HoLaCo10 (Imm2)

The starting structure is that of LaCo5 (Imm2), with the La on one of its sites replaced by Ho.

Method
VASP relaxed the atoms and the lattice in PBE, with PBE PAW potentials (Co, La, Ho_3), a 520 eV cutoff, Gaussian smearing of 0.1 eV and 6×6×6 k-points along the computed cell's own vectors. The spins are collinear and spin–orbit coupling is left out, so no moment has an orbital part. An atom's moment is the part within a sphere round it, so the atoms' moments needn't add up to the cell's. In a test, such moments on V to Ni lay typically 0.2 to 0.4 μB from measured ordered moments.

Computing times, on virtual CPUs of a shared server
Method | k-points | Work | Runs | Total CPU time
PBE (VASP) | 6×6×6 | 1 cell of 12 atoms, relaxed | 6 | 20 h
A total includes any relaxation, mostly from another method's geometry, and further runs for band edges, spin states, other properties or references, whose cells and meshes can differ.

The 4f electrons of Ho are frozen in the core, as in Ho³⁺, so no computed moment includes theirs. By Hund's rules the free ion has 10 μB, from spin and orbit together, and a crystal's field can lower that. The PBE formation energy is against the pure elements, each relaxed by the same method, and has no fitted corrections. In a test on known compounds, such values lay typically 0.05 eV per atom from measured enthalpies, and over 0.18 in one case of ten. It doesn't show whether the crystal is stable against other compounds.

Structure
The crystal is orthorhombic, Imm2 (No. 44), with a = 7.867 Å, b = 8.576 Å, c = 5.012 Å. These and the sites are of the conventional cell, and the computed one has 12 atoms.

Element | Site | Position | Spin moment in PBE, without the 4f electrons of Ho (μB)
Co | 4d | 0, 0.3280, 0.0222 | 1.45
Co | 4d | 0, 0.1539, 0.4425 | 1.50
Co | 4c | 0.2511, 0, 0.4842 | 1.52
Co | 8e | 0.2599, 0.2501, 0.2317 | 1.50
La | 2b | 1/2, 0, 0.0006 | −0.23
Ho | 2a | 0, 0, 0.9546 | −0.38

Results
Property | Method and value
Net spin moment of the 12-atom cell, without the 4f electrons of Ho | PBE gives 13.81 μB
Formation energy | PBE gives −0.070 eV/atom
Volume | PBE gives 14.09 Å³ per atom

In PBE the state given has antiparallel spins that don't cancel, and no gap or one of under 0.1 eV. Its spins started with sizes of 2.5 μB on Co. The crystal was first relaxed from a start with parallel spins, and one other pattern of signs was then tried at that geometry. That ended with much the same moments as the first. An order that wasn't tried may lie lower. The relaxation kept the symmetry of the atoms and their starting spins. Any distortions of under 0.02 Å were then averaged out.